Crystal record: Mg3BeC2 (Pn-3m)

Mg3BeC2 was modelled from Mg2C (Fm-3m) by replacing 25% of the Mg by Be in an ordered pattern.

Method
HSE06: hybrid DFT (our DFT code), gave the structure
r2SCAN: meta-GGA DFT (our DFT code), relaxed for itself
RPA@r2SCAN: random-phase approximation (VASP), at the HSE06 geometry

Computing times, on virtual CPUs of a shared AMD EPYC server
Method | k-points | One run
HSE06 (our DFT code) | 5×5×5 | 36 s on 2 CPUs
r2SCAN (our DFT code) | 5×5×5 | 12 s on 1 CPU
r2SCAN+D3(BJ) (GPAW) | 5×5×5 | not given
DD-PBE0 (VASP) | 3×3×3 | not given
RPA@r2SCAN (VASP) | n/a | not given
One run is the wall time to compute the 12-atom cell from scratch, at fixed geometry with those k-points, plus any analysis of its bands, orbitals and charges, which differs between methods. One run of DD-PBE0 (VASP) leaves out the run for its permittivity. The RPA's time for a cell covers about twenty starts of its program, on the primitive cell and several k-meshes, which count as one run.

A machine-learned potential finds that this structure, once disturbed, distorts and gains at least 147 meV per atom. The formation energy's elemental references include diamond-cubic C. The RPA's numerical error is about 5 meV per atom in a crystal with a clear gap and 15 in one without, or at times three times that, so it doesn't resolve smaller differences.

Structure
{"space_group": "Pn-3m (No. 224, origin choice 1)", "abc_angstrom": [5.196, 5.196, 5.196], "angles": [90, 90, 90], "sites": [["C", "4c", 0.25, 0.25, 0.75], ["Be", "2a", 0, 0, 0], ["Mg", "6d", 0, 0, 0.5]]}

Stability
At 0 K, HSE06 finds it unstable against strain. In HSE06 it is unstable against its elements.

Properties
Property | HSE06 | r2SCAN | RPA@r2SCAN
Band gap (eV) | 1.39 | 1.07 | n/a
Formation energy (eV/atom) | 0.333 | 0.251 | 0.212
Volume per atom (Å³) | 11.69 | 11.77 | n/a
Harmonic-mean electron mass (m_e) | 0.257 | 0.263 | n/a
Harmonic-mean hole mass (m_e) | 0.37 | n/a | n/a

In HSE06 the gap is direct in this ordered cell. SG4 typically makes a semiconductor's gap 1.2 eV too narrow. SG4 in the program VASP disagrees on the band gap, giving 0.55 eV. PBEsol in our DFT code disagrees on the band gap, giving 0.66 eV.